Relaxed structures: Au2CuIn

Biaxial strain was applied to Au2CuIn in the (001) plane. Positive strain is tensile. The atoms and the rest of the lattice relaxed, so that the only stress is the imposed one.

Au2CuIn (P4/mmm), +1% biaxial strain in the (001) plane, relaxed in PBE (VASP):
{"group": "P4/mmm", "cell": {"a": 4.262, "c": 3.875}, "sites": [["Au", "2f", 0, 0.5, 0], ["Cu", "1d", 0.5, 0.5, 0.5], ["In", "1b", 0, 0, 0.5]]}

Au2CuIn (P4/mmm), +2% biaxial strain in the (001) plane, relaxed in PBE (VASP):
{"group": "P4/mmm", "cell": {"a": 4.304, "c": 3.82}, "sites": [["Au", "2f", 0, 0.5, 0], ["Cu", "1d", 0.5, 0.5, 0.5], ["In", "1b", 0, 0, 0.5]]}

Au2CuIn (P4/mmm), +3% biaxial strain in the (001) plane, relaxed in PBE (VASP):
{"group": "P4/mmm", "cell": {"a": 4.346, "c": 3.753}, "sites": [["Au", "2f", 0, 0.5, 0], ["Cu", "1d", 0.5, 0.5, 0.5], ["In", "1b", 0, 0, 0.5]]}

Au2CuIn (P4/mmm), +3% biaxial strain in the (001) plane, other dimensions held, relaxed in PBE (VASP):
{"group": "P4/mmm", "cell": {"a": 4.346, "c": 3.939}, "sites": [["Au", "2f", 0, 0.5, 0], ["Cu", "1d", 0.5, 0.5, 0.5], ["In", "1b", 0, 0, 0.5]]}
